Tetragonal Ti2NbWCo2 from first principles

This crystal was derived from Ti3WCo2 (P4/mmm) by replacing 33.3% of the Ti by Nb in an ordered pattern.

Structure relaxed by r2SCAN in our DFT code. Also run on that structure: the hybrid HSE06 (our DFT code). Relaxed separately: PBEsol (our DFT code) and the machine-learned potential SevenNet-0.

Computing times, on virtual CPUs of a shared AMD EPYC server
Method | k-points | One run
r2SCAN (our DFT code) | 7×7×7 | 2.3 min on 1 CPU
r2SCAN (GPAW) | 7×7×7 | not given
PBEsol (our DFT code) | 7×7×7 | 55 s on 1 CPU
r2SCAN+rVV10 (our DFT code) | 7×7×7 | 3.3 min on 2 CPUs
HSE06 (our DFT code) | 7×7×7 | 3.7 min on 12 CPUs
HSEsol (our DFT code) | 7×7×7 | 3.8 min on 12 CPUs
SevenNet-0 | n/a | under 1 s on 1 CPU
One run is the wall time to compute the 12-atom cell from scratch, at fixed geometry with those k-points, plus any analysis of its bands, orbitals and charges, which differs between methods.

The properties listed below are for a state with no moment on Co. HSE06 tends to make a metal's bands too wide and its moments too large, so a GGA is often nearer to measurement. The density of states is a broadened average over interpolated bands, and can be 20% or more from the value at the Fermi level itself.

Tetragonal, I4/mmm (No. 139), with a = 4.371 Å, c = 18.029 Å
Ti 2a (0, 0, 0), 2b (0, 0, 1/2), 4e (0, 0, 0.3388)
Nb 4e (0, 0, 0.1617)
Co 8g (0, 1/2, 0.0764)
W 4d (0, 1/2, 1/4)

Property | Method and value
Formation energy (eV/atom) | r2SCAN gives −0.114, PBEsol gives −0.206, SevenNet-0 gives −0.274
Volume per atom (Å³) | r2SCAN gives 14.35, PBEsol gives 14.06, SevenNet-0 gives 14.63
Bulk modulus (GPa) | PBEsol gives 207
Density of states within 0.4 eV of E_F (states/eV per atom) | r2SCAN gives 0.92, HSE06 gives 0.63, PBEsol gives 0.98
Shear modulus (GPa) | PBEsol gives 54
Debye temperature from elasticity (K) | PBEsol gives 331

It has no band gap in r2SCAN, and the states at the Fermi level are mainly Co d and Ti d. It has none in HSE06 or HSEsol either.

At 0 K, PBEsol finds no imaginary vibration at the zone centre, though SevenNet-0 finds it unstable, with imaginary vibration at the zone centre (down to 58i cm⁻¹). Its r2SCAN energy of mixing from Ti3WCo2 and Nb3WCo2 in the P4/mmm structure is +28 meV/atom.